Relaxed structures: NaLiNb2O6

In NaLiNb2O6, every Li atom was replaced by K or Ag. Each began in the structure of NaLiNb2O6, and the atoms and the lattice relaxed within its symmetry.

KNaNb2O6 (R3), relaxed in r2SCAN (VASP):
{"group": "R3", "cell": {"a": 5.626, "c": 13.892}, "sites": [["K", "3a", 0, 0, 0.7505], ["Na", "3a", 0, 0, 0.2655], ["Nb", "3a", 0, 0, 0.0058], ["Nb", "3a", 0, 0, 0.5062], ["O", "9b", 0.0006, 0.5222, 0.2423], ["O", "9b", 0.1569, 0.3361, 0.0739]]}

NaAgNb2O6 (R3), relaxed in r2SCAN (VASP):
{"group": "R3", "cell": {"a": 5.515, "c": 13.816}, "sites": [["Ag", "3a", 0, 0, 0.7517], ["Na", "3a", 0, 0, 0.2669], ["Nb", "3a", 0, 0, 0.0057], ["Nb", "3a", 0, 0, 0.5073], ["O", "9b", 0.0995, 0.7647, 0.5745], ["O", "9b", 0.1042, 0.3363, 0.0738]]}
